Computed properties of TlRbAu2O4 (Amm2)

This crystal was built from CsRbAu2O4 (Amm2; itself made from RbAuO2 by substitution) by replacing Cs by Tl. Relaxed with PBEsol (GPAW) in place of PBEsol (VASP), this cell has proportions that differ by 2%, so its geometry is uncertain.

Method
Structure relaxed by PBEsol in the program VASP. Also run on that structure: the hybrid HSE06@PBE (GPAW). Relaxed separately: the machine-learned potential MACE-MPA-0+D3(BJ).

Computing times, on virtual CPUs of a shared server
Method | k-points | One run
PBEsol (VASP) | 4×6×6 | not given
mBJ (VASP) | 4×6×6 | not given
HSE06@PBE (GPAW) | 3×3×3 | 2.7 min on 4 CPUs
MACE-MPA-0+D3(BJ) | n/a | under 1 s on 1 CPU
One run is the wall time to compute the 8-atom cell from scratch, at fixed geometry with those k-points, plus any analysis of its bands, orbitals and charges, which differs between methods.

The HSE06@PBE k-mesh misses a band edge, which was reached by a step of 0.25 eV along the PBEsol bands. Spin-orbit coupling is left out of the properties listed below, though the crystal holds Tl.

Structure
The crystal is orthorhombic (Amm2). Its primitive cell in POSCAR format:
TlRbAu2O4
1.0
6.0382 0 0
0 2.2279 6.0702
0 -2.2279 6.0702
O Rb Tl Au
4 1 1 2
Direct
0.2534 0.1087 0.1087
0.2442 0.8905 0.8905
0.7466 0.1087 0.1087
0.7558 0.8905 0.8905
0.5 0.703 0.703
0 0.299 0.299
0 0.0023 0.0023
0.5 0.9972 0.9972

Properties
Band gap (eV): PBEsol gives 1.25, HSE06@PBE gives 2.86
Formation energy (eV/atom): PBEsol gives −0.618, MACE-MPA-0+D3(BJ) gives −0.668
Volume per atom (Å³): PBEsol gives 20.41, MACE-MPA-0+D3(BJ) gives 20.04
Bulk modulus (GPa): MACE-MPA-0+D3(BJ) gives 35

In PBEsol the gap is indirect; the valence edge is mainly O p and Au d; the conduction edge is mainly Au d and O p. In GPAW, PBEsol gives a band gap of 1.13 eV and a formation energy of −0.507 eV/atom. Local-orbital LDA in the program SIESTA disagrees on the volume per atom, giving 18.13 Å³.

Stability
At 0 K, MACE-MPA-0+D3(BJ) finds no imaginary vibration in a supercell of 64 atoms.